Relaxed structures: ScBN2

Biaxial strain was applied to ScBN2 in the (100) plane. Positive strain is tensile. Indices refer to the conventional cell of the ordered crystal (Cm). The atoms and the rest of the lattice relaxed, so that the only stress is the imposed one.

ScBN2 (Cm), relaxed in PBEsol:
{"group": "Cm", "cell": {"a": 24.108, "b": 2.807, "c": 4.47, "beta": 92.74}, "sites": [["B", "2a", 0.0533, 0, 0.7514], ["B", "2a", 0.3194, 0, 0.7545], ["B", "2a", 0.3353, 0.5, 0.2624], ["B", "2a", 0.4184, 0.5, 0.0126], ["N", "2a", 0.0253, 0, 0.4657], ["N", "2a", 0.0779, 0.5, 0.8639], ["N", "2a", 0.155, 0, 0.3747], ["N", "2a", 0.2164, 0.5, 0.9157], ["N", "2a", 0.3065, 0, 0.4204], ["N", "2a", 0.3262, 0.5, 0.9068], ["N", "2a", 0.3966, 0.5, 0.3212], ["N", "2a", 0.4384, 0, 0.9143], ["Sc", "2a", 0.0885, 0.5, 0.3374], ["Sc", "2a", 0.1609, 0, 0.8638], ["Sc", "2a", 0.2276, 0.5, 0.3701], ["Sc", "2a", 0.4544, 0, 0.4651]]}

ScBN2 (Cm), +0.8% biaxial strain in the (100) plane, relaxed in PBEsol:
{"group": "Cm", "cell": {"a": 23.998, "b": 2.829, "c": 4.506, "beta": 93.01}, "sites": [["B", "2a", 0.0533, 0, 0.7511], ["B", "2a", 0.3195, 0, 0.7524], ["B", "2a", 0.3354, 0.5, 0.2595], ["B", "2a", 0.4184, 0.5, 0.0103], ["N", "2a", 0.0254, 0, 0.4666], ["N", "2a", 0.0779, 0.5, 0.865], ["N", "2a", 0.155, 0, 0.378], ["N", "2a", 0.2161, 0.5, 0.9231], ["N", "2a", 0.3067, 0, 0.4199], ["N", "2a", 0.3261, 0.5, 0.9048], ["N", "2a", 0.397, 0.5, 0.3171], ["N", "2a", 0.4383, 0, 0.9118], ["Sc", "2a", 0.0885, 0.5, 0.3378], ["Sc", "2a", 0.1609, 0, 0.8656], ["Sc", "2a", 0.2275, 0.5, 0.3716], ["Sc", "2a", 0.4542, 0, 0.4654]]}

ScBN2 (Cm), +1.6% biaxial strain in the (100) plane, relaxed in PBEsol:
{"group": "Cm", "cell": {"a": 23.894, "b": 2.852, "c": 4.542, "beta": 93.27}, "sites": [["B", "2a", 0.0534, 0, 0.7509], ["B", "2a", 0.3197, 0, 0.7503], ["B", "2a", 0.3355, 0.5, 0.2566], ["B", "2a", 0.4183, 0.5, 0.0076], ["N", "2a", 0.0254, 0, 0.4676], ["N", "2a", 0.0778, 0.5, 0.8662], ["N", "2a", 0.155, 0, 0.3814], ["N", "2a", 0.2158, 0.5, 0.93], ["N", "2a", 0.3068, 0, 0.4197], ["N", "2a", 0.3261, 0.5, 0.9028], ["N", "2a", 0.3973, 0.5, 0.313], ["N", "2a", 0.4379, 0, 0.9088], ["Sc", "2a", 0.0885, 0.5, 0.3384], ["Sc", "2a", 0.161, 0, 0.8677], ["Sc", "2a", 0.2273, 0.5, 0.3733], ["Sc", "2a", 0.4541, 0, 0.4657]]}

ScBN2 (Cm), +2.4% biaxial strain in the (100) plane, relaxed in PBEsol:
{"group": "Cm", "cell": {"a": 23.789, "b": 2.874, "c": 4.578, "beta": 93.53}, "sites": [["B", "2a", 0.0534, 0, 0.7508], ["B", "2a", 0.3199, 0, 0.7482], ["B", "2a", 0.3356, 0.5, 0.254], ["B", "2a", 0.4179, 0.5, 0.0041], ["N", "2a", 0.0255, 0, 0.4687], ["N", "2a", 0.0778, 0.5, 0.8676], ["N", "2a", 0.1551, 0, 0.3849], ["N", "2a", 0.2156, 0.5, 0.9369], ["N", "2a", 0.307, 0, 0.4197], ["N", "2a", 0.3262, 0.5, 0.901], ["N", "2a", 0.3976, 0.5, 0.3089], ["N", "2a", 0.4373, 0, 0.9049], ["Sc", "2a", 0.0886, 0.5, 0.3392], ["Sc", "2a", 0.1611, 0, 0.87], ["Sc", "2a", 0.2272, 0.5, 0.3754], ["Sc", "2a", 0.454, 0, 0.4656]]}

ScBN2 (Cm), +2.4% biaxial strain in the (100) plane, other dimensions held, relaxed in PBEsol:
{"group": "Cm", "cell": {"a": 24.108, "b": 2.874, "c": 4.578, "beta": 92.81}, "sites": [["B", "2a", 0.0537, 0, 0.7502], ["B", "2a", 0.3196, 0, 0.754], ["B", "2a", 0.3361, 0.5, 0.2598], ["B", "2a", 0.418, 0.5, 0.0064], ["N", "2a", 0.0258, 0, 0.4706], ["N", "2a", 0.078, 0.5, 0.8661], ["N", "2a", 0.155, 0, 0.3801], ["N", "2a", 0.2149, 0.5, 0.929], ["N", "2a", 0.3073, 0, 0.4249], ["N", "2a", 0.326, 0.5, 0.9074], ["N", "2a", 0.3977, 0.5, 0.3116], ["N", "2a", 0.437, 0, 0.9049], ["Sc", "2a", 0.0889, 0.5, 0.3385], ["Sc", "2a", 0.161, 0, 0.8652], ["Sc", "2a", 0.227, 0.5, 0.3665], ["Sc", "2a", 0.4541, 0, 0.4647]]}
